Relaxed structures: CsVO3

Films of CsVO3 with (010) faces were cut to different thicknesses. Each has the bulk's composition, and bare surfaces. The in-plane lattice was held at the bulk's, and all atoms relaxed.

CsVO3 (Pbcm), relaxed in r2SCAN (VASP):
{"group": "Pbcm", "cell": {"a": 5.462, "b": 12.289, "c": 5.785}, "sites": [["Cs", "4d", 0.0839, 0.5979, 0.75], ["O", "4c", 0.4584, 0.75, 0], ["O", "4d", 0.1505, 0.1531, 0.25], ["O", "4d", 0.4093, 0.5538, 0.25], ["V", "4d", 0.4499, 0.1719, 0.25]]}

CsVO3 (Pbcm), relaxed in PBEsol (VASP):
{"group": "Pbcm", "cell": {"a": 5.41, "b": 12.144, "c": 5.775}, "sites": [["Cs", "4d", 0.0867, 0.5973, 0.75], ["O", "4c", 0.4551, 0.75, 0], ["O", "4d", 0.1492, 0.1523, 0.25], ["O", "4d", 0.408, 0.5514, 0.25], ["V", "4d", 0.4514, 0.1713, 0.25]]}

CsVO3 (Pbcm), relaxed in LDA (SIESTA):
{"group": "Pbcm", "cell": {"a": 5.17, "b": 11.829, "c": 5.705}, "sites": [["Cs", "4d", 0.0783, 0.5971, 0.75], ["O", "4c", 0.4511, 0.75, 0], ["O", "4d", 0.1319, 0.1541, 0.25], ["O", "4d", 0.4152, 0.5448, 0.25], ["V", "4d", 0.4481, 0.1697, 0.25]]}

The (010) surface of CsVO3 (Pbcm), 6.1 Å film, relaxed in r2SCAN (VASP):
10
Lattice="5.7844 0 0 0 5.4636 0 0 0 17.823" pbc="T T F"
O 1.446 3.122 6.489
Cs 4.338 5.067 7.008
O 1.446 0.807 7.898
V 1.446 2.457 7.984
O 0 3.032 8.912
O 2.892 3.032 8.912
V 4.338 2.457 9.839
O 4.338 0.807 9.925
Cs 1.446 5.067 10.815
O 4.338 3.122 11.334

The (010) surface of CsVO3 (Pbcm), 6.1 Å film, relaxed in PBEsol (VASP):
10
Lattice="5.7749 0 0 0 5.4106 0 0 0 17.823" pbc="T T F"
O 1.444 3.092 6.49
Cs 4.331 5.012 7.057
O 1.444 0.787 7.906
V 1.444 2.437 7.989
O 0 3.017 8.912
O 2.887 3.017 8.912
V 4.331 2.437 9.834
O 4.331 0.787 9.917
Cs 1.444 5.012 10.766
O 4.331 3.092 11.333

The (010) surface of CsVO3 (Pbcm), 6.1 Å film, relaxed in LDA (SIESTA):
10
Lattice="5.7044 0 0 0 5.1722 0 0 0 17.823" pbc="T T F"
O 1.426 2.986 6.499
Cs 4.278 4.812 7.096
O 1.426 0.681 7.905
V 1.426 2.328 7.985
O 0 2.906 8.912
O 2.852 2.906 8.912
V 4.278 2.328 9.838
O 4.278 0.681 9.918
Cs 1.426 4.812 10.727
O 4.278 2.986 11.324

The (010) surface of CsVO3 (Pbcm), 12.1 Å film, relaxed in r2SCAN (VASP):
20
Lattice="5.7844 0 0 0 5.4636 0 0 0 23.8942" pbc="T T F"
O 1.446 3.13 6.444
Cs 4.338 5.069 6.982
O 1.446 0.791 7.794
V 1.446 2.436 7.925
O 2.907 2.992 8.846
O 5.769 2.992 8.846
V 4.338 2.474 9.814
O 4.338 0.832 10.01
Cs 1.446 4.988 10.763
O 4.338 3.223 11.278
O 1.446 2.241 12.617
Cs 4.338 0.476 13.132
O 1.446 4.632 13.884
V 1.446 2.99 14.08
O 0.015 2.471 15.049
O 2.877 2.471 15.049
V 4.338 3.028 15.969
O 4.338 4.673 16.1
Cs 1.446 0.395 16.912
O 4.338 2.334 17.45

The (010) surface of CsVO3 (Pbcm), 12.1 Å film, relaxed in PBEsol (VASP):
20
Lattice="5.7749 0 0 0 5.4106 0 0 0 23.8942" pbc="T T F"
O 1.444 3.087 6.478
Cs 4.331 5.011 7.066
O 1.444 0.764 7.844
V 1.444 2.409 7.964
O 2.904 2.974 8.878
O 5.758 2.974 8.878
V 4.331 2.454 9.844
O 4.331 0.812 10.043
Cs 1.444 4.922 10.78
O 4.331 3.198 11.31
O 1.444 2.213 12.584
Cs 4.331 0.489 13.114
O 1.444 4.598 13.851
V 1.444 2.957 14.05
O 0.016 2.436 15.016
O 2.871 2.436 15.016
V 4.331 3.002 15.93
O 4.331 4.647 16.05
Cs 1.444 0.399 16.829
O 4.331 2.324 17.417

The (010) surface of CsVO3 (Pbcm), 12.1 Å film, relaxed in LDA (SIESTA):
20
Lattice="5.7044 0 0 0 5.1722 0 0 0 23.8942" pbc="T T F"
O 1.426 3.024 6.601
Cs 4.278 4.811 7.195
O 1.426 0.685 7.926
V 1.426 2.324 8.067
O 2.872 2.875 8.988
O 5.685 2.875 8.988
V 4.278 2.333 9.947
O 4.278 0.69 10.085
Cs 1.426 4.779 10.81
O 4.278 3.013 11.437
O 1.426 2.159 12.457
Cs 4.278 0.393 13.084
O 1.426 4.482 13.809
V 1.426 2.84 13.947
O 0.019 2.297 14.906
O 2.833 2.297 14.906
V 4.278 2.848 15.828
O 4.278 4.487 15.969
Cs 1.426 0.361 16.699
O 4.278 2.149 17.294

The (010) surface of CsVO3 (Pbcm), 18.2 Å film, relaxed in r2SCAN (VASP):
30
Lattice="5.7844 0 0 0 5.4636 0 0 0 29.9653" pbc="T T F"
O 1.446 3.147 6.408
Cs 4.338 5.069 6.941
O 1.446 0.798 7.74
V 1.446 2.441 7.883
O 2.908 2.992 8.807
O 5.769 2.992 8.807
V 4.338 2.474 9.777
O 4.338 0.832 9.976
Cs 1.446 4.998 10.71
O 4.338 3.225 11.239
O 1.446 2.237 12.57
Cs 4.338 0.464 13.097
O 1.446 4.638 13.801
V 1.446 3.002 14.025
O 0 2.495 14.983
O 2.892 2.495 14.983
V 4.338 3.002 15.94
O 4.338 4.638 16.164
Cs 1.446 0.464 16.868
O 4.338 2.237 17.395
O 1.446 3.225 18.726
Cs 4.338 4.998 19.256
O 1.446 0.832 19.989
V 1.446 2.474 20.188
O 0.015 2.992 21.158
O 2.877 2.992 21.158
V 4.338 2.441 22.082
O 4.338 0.798 22.225
Cs 1.446 5.069 23.024
O 4.338 3.147 23.558

The (010) surface of CsVO3 (Pbcm), 18.2 Å film, relaxed in PBEsol (VASP):
30
Lattice="5.7749 0 0 0 5.4106 0 0 0 29.9653" pbc="T T F"
O 1.444 3.095 6.461
Cs 4.331 5.017 7.051
O 1.444 0.769 7.822
V 1.444 2.414 7.947
O 2.904 2.977 8.862
O 5.758 2.977 8.862
V 4.331 2.458 9.829
O 4.331 0.817 10.033
Cs 1.444 4.929 10.758
O 4.331 3.205 11.293
O 1.444 2.214 12.571
Cs 4.331 0.487 13.104
O 1.444 4.607 13.802
V 1.444 2.971 14.029
O 0 2.462 14.983
O 2.887 2.462 14.983
V 4.331 2.971 15.936
O 4.331 4.607 16.163
Cs 1.444 0.487 16.861
O 4.331 2.214 17.395
O 1.444 3.205 18.672
Cs 4.331 4.929 19.207
O 1.444 0.817 19.932
V 1.444 2.458 20.136
O 0.017 2.977 21.104
O 2.871 2.977 21.104
V 4.331 2.414 22.019
O 4.331 0.769 22.143
Cs 1.444 5.017 22.914
O 4.331 3.095 23.504

The (010) surface of CsVO3 (Pbcm), 18.2 Å film, relaxed in LDA (SIESTA):
30
Lattice="5.7044 0 0 0 5.1722 0 0 0 29.9653" pbc="T T F"
O 1.426 3.022 6.68
Cs 4.278 4.806 7.274
O 1.426 0.682 8.001
V 1.426 2.32 8.145
O 2.872 2.87 9.068
O 5.685 2.87 9.068
V 4.278 2.33 10.028
O 4.278 0.688 10.172
Cs 1.426 4.773 10.889
O 4.278 3.015 11.516
O 1.426 2.146 12.555
Cs 4.278 0.398 13.17
O 1.426 4.483 13.857
V 1.426 2.848 14.034
O 0 2.324 14.983
O 2.852 2.324 14.983
V 4.278 2.848 15.931
O 4.278 4.483 16.109
Cs 1.426 0.398 16.795
O 4.278 2.146 17.41
O 1.426 3.015 18.45
Cs 4.278 4.773 19.076
O 1.426 0.688 19.794
V 1.426 2.33 19.938
O 0.019 2.87 20.898
O 2.833 2.87 20.898
V 4.278 2.32 21.82
O 4.278 0.682 21.964
Cs 1.426 4.806 22.691
O 4.278 3.022 23.285
